Relaxed structures: RuGe

In RuGe, one Ge atom in 16 was replaced by C, Cl or Br. All runs used one cell of 32 atoms, in which the atoms and the lattice relaxed.

RuGe (P213), relaxed in r2SCAN+D3(BJ):
{"group": "P2_13", "cell": {"a": 4.83}, "sites": [["Ge", "4a", 0.0867, 0.0867, 0.0867], ["Ru", "4a", 0.1214, 0.6214, 0.8786]]}

C substituting for Ge in RuGe (P213), 1 in 16, relaxed in r2SCAN:
{"group": "R3", "cell": {"a": 13.769, "c": 8.266}, "sites": [["C", "3a", 0, 0, 0.3047], ["Ge", "9b", 0.0264, 0.138, 0.8912], ["Ge", "9b", 0.0266, 0.639, 0.8856], ["Ge", "9b", 0.029, 0.2232, 0.2259], ["Ge", "9b", 0.1677, 0.8318, 0.6719], ["Ge", "9b", 0.193, 0.4715, 0.2134], ["Ru", "3a", 0, 0, 0.5798], ["Ru", "9b", 0.0005, 0.5011, 0.6348], ["Ru", "9b", 0.0436, 0.3379, 0.4608], ["Ru", "9b", 0.0454, 0.8322, 0.4574], ["Ru", "9b", 0.1164, 0.1153, 0.1415], ["Ru", "9b", 0.1697, 0.7063, 0.456]]}

C substituting for Ge in RuGe (P213), 1 in 16, relaxed in PBEsol:
{"group": "R3", "cell": {"a": 13.701, "c": 8.219}, "sites": [["C", "3a", 0, 0, 0.3068], ["Ge", "9b", 0.0257, 0.1373, 0.8906], ["Ge", "9b", 0.026, 0.6388, 0.8852], ["Ge", "9b", 0.0292, 0.2227, 0.2252], ["Ge", "9b", 0.1678, 0.8318, 0.6728], ["Ge", "9b", 0.192, 0.471, 0.2134], ["Ru", "3a", 0, 0, 0.5818], ["Ru", "9b", 0.0009, 0.5012, 0.6368], ["Ru", "9b", 0.0444, 0.3395, 0.4597], ["Ru", "9b", 0.0459, 0.8337, 0.4567], ["Ru", "9b", 0.1171, 0.1143, 0.1417], ["Ru", "9b", 0.1682, 0.7054, 0.4551]]}

C substituting for Ge in RuGe (P213), 1 in 16, relaxed in r2SCAN+D3(BJ):
{"group": "R3", "cell": {"a": 13.701, "c": 8.223}, "sites": [["C", "3a", 0, 0, 0.3054], ["Ge", "9b", 0.026, 0.1377, 0.8906], ["Ge", "9b", 0.0262, 0.6388, 0.8856], ["Ge", "9b", 0.0291, 0.2229, 0.2255], ["Ge", "9b", 0.1677, 0.8318, 0.6724], ["Ge", "9b", 0.1925, 0.4713, 0.2135], ["Ru", "3a", 0, 0, 0.5825], ["Ru", "9b", 0.0007, 0.5011, 0.6359], ["Ru", "9b", 0.044, 0.3388, 0.4601], ["Ru", "9b", 0.0457, 0.833, 0.4571], ["Ru", "9b", 0.117, 0.1151, 0.1409], ["Ru", "9b", 0.1687, 0.7057, 0.4557]]}

Cl substituting for Ge in RuGe (P213), 1 in 16, spin-polarized, relaxed in r2SCAN:
{"group": "R3", "cell": {"a": 13.795, "c": 8.435}, "sites": [["Cl", "3a", 0, 0, 0.2989], ["Ge", "9b", 0.0258, 0.1403, 0.8818], ["Ge", "9b", 0.0266, 0.6386, 0.8921], ["Ge", "9b", 0.0339, 0.2303, 0.2178], ["Ge", "9b", 0.1662, 0.8316, 0.6721], ["Ge", "9b", 0.1884, 0.0515, 0.5536], ["Ru", "3a", 0, 0, 0.6525], ["Ru", "9b", 0.0028, 0.8771, 0.1215], ["Ru", "9b", 0.0424, 0.8316, 0.4631], ["Ru", "9b", 0.0453, 0.3343, 0.459], ["Ru", "9b", 0.1625, 0.7064, 0.4621], ["Ru", "9b", 0.1655, 0.3365, 0.9598]]}

Cl substituting for Ge in RuGe (P213), 1 in 16, spin-polarized, relaxed in PBEsol (doubtful):
{"group": "R3", "cell": {"a": 13.704, "c": 8.387}, "sites": [["Cl", "3a", 0, 0, 0.3041], ["Ge", "9b", 0.0254, 0.1395, 0.8818], ["Ge", "9b", 0.0258, 0.6375, 0.8908], ["Ge", "9b", 0.0338, 0.2289, 0.2185], ["Ge", "9b", 0.1665, 0.8322, 0.6732], ["Ge", "9b", 0.1893, 0.0514, 0.5526], ["Ru", "3a", 0, 0, 0.6506], ["Ru", "9b", 0.0001, 0.8776, 0.1216], ["Ru", "9b", 0.0441, 0.8341, 0.4615], ["Ru", "9b", 0.0457, 0.3363, 0.4582], ["Ru", "9b", 0.1615, 0.7061, 0.4608], ["Ru", "9b", 0.1665, 0.3362, 0.9627]]}

Cl substituting for Ge in RuGe (P213), 1 in 16, spin-polarized, relaxed in r2SCAN+D3(BJ):
{"group": "R3", "cell": {"a": 13.726, "c": 8.39}, "sites": [["Cl", "3a", 0, 0, 0.3008], ["Ge", "9b", 0.0255, 0.14, 0.8819], ["Ge", "9b", 0.0261, 0.6381, 0.8916], ["Ge", "9b", 0.034, 0.2298, 0.2178], ["Ge", "9b", 0.1662, 0.8317, 0.6726], ["Ge", "9b", 0.1888, 0.0514, 0.5534], ["Ru", "3a", 0, 0, 0.6523], ["Ru", "9b", 0.0017, 0.8767, 0.1213], ["Ru", "9b", 0.043, 0.8328, 0.4624], ["Ru", "9b", 0.0456, 0.3353, 0.4586], ["Ru", "9b", 0.1618, 0.706, 0.4614], ["Ru", "9b", 0.1658, 0.3365, 0.9612]]}

Br substituting for Ge in RuGe (P213), 1 in 16, relaxed in r2SCAN:
{"group": "R3", "cell": {"a": 13.806, "c": 8.474}, "sites": [["Br", "3a", 0, 0, 0.3126], ["Ge", "9b", 0.0255, 0.1396, 0.8821], ["Ge", "9b", 0.027, 0.6394, 0.8934], ["Ge", "9b", 0.0337, 0.2306, 0.2146], ["Ge", "9b", 0.1659, 0.8317, 0.6709], ["Ge", "9b", 0.1912, 0.0524, 0.558], ["Ru", "3a", 0, 0, 0.6543], ["Ru", "9b", 0.0027, 0.875, 0.1188], ["Ru", "9b", 0.0409, 0.8309, 0.464], ["Ru", "9b", 0.046, 0.334, 0.4566], ["Ru", "9b", 0.1619, 0.7063, 0.4619], ["Ru", "9b", 0.1647, 0.336, 0.9574]]}

Br substituting for Ge in RuGe (P213), 1 in 16, relaxed in PBEsol:
{"group": "R3", "cell": {"a": 13.713, "c": 8.422}, "sites": [["Br", "3a", 0, 0, 0.3197], ["Ge", "9b", 0.025, 0.139, 0.8826], ["Ge", "9b", 0.0257, 0.6379, 0.8908], ["Ge", "9b", 0.0331, 0.2286, 0.2161], ["Ge", "9b", 0.1658, 0.8322, 0.6717], ["Ge", "9b", 0.1921, 0.0525, 0.557], ["Ru", "3a", 0, 0, 0.6538], ["Ru", "9b", 0.0003, 0.8753, 0.1189], ["Ru", "9b", 0.0426, 0.8342, 0.4607], ["Ru", "9b", 0.0459, 0.3356, 0.4568], ["Ru", "9b", 0.1606, 0.706, 0.4604], ["Ru", "9b", 0.166, 0.3359, 0.9605]]}

Br substituting for Ge in RuGe (P213), 1 in 16, relaxed in r2SCAN+D3(BJ):
{"group": "R3", "cell": {"a": 13.734, "c": 8.43}, "sites": [["Br", "3a", 0, 0, 0.3144], ["Ge", "9b", 0.0251, 0.1395, 0.8824], ["Ge", "9b", 0.0265, 0.6389, 0.8925], ["Ge", "9b", 0.0338, 0.2302, 0.2148], ["Ge", "9b", 0.1659, 0.8318, 0.6714], ["Ge", "9b", 0.1916, 0.0524, 0.5577], ["Ru", "3a", 0, 0, 0.6545], ["Ru", "9b", 0.0017, 0.8747, 0.1185], ["Ru", "9b", 0.0416, 0.8322, 0.4631], ["Ru", "9b", 0.0463, 0.335, 0.4565], ["Ru", "9b", 0.1611, 0.7058, 0.4612], ["Ru", "9b", 0.165, 0.3362, 0.9589]]}
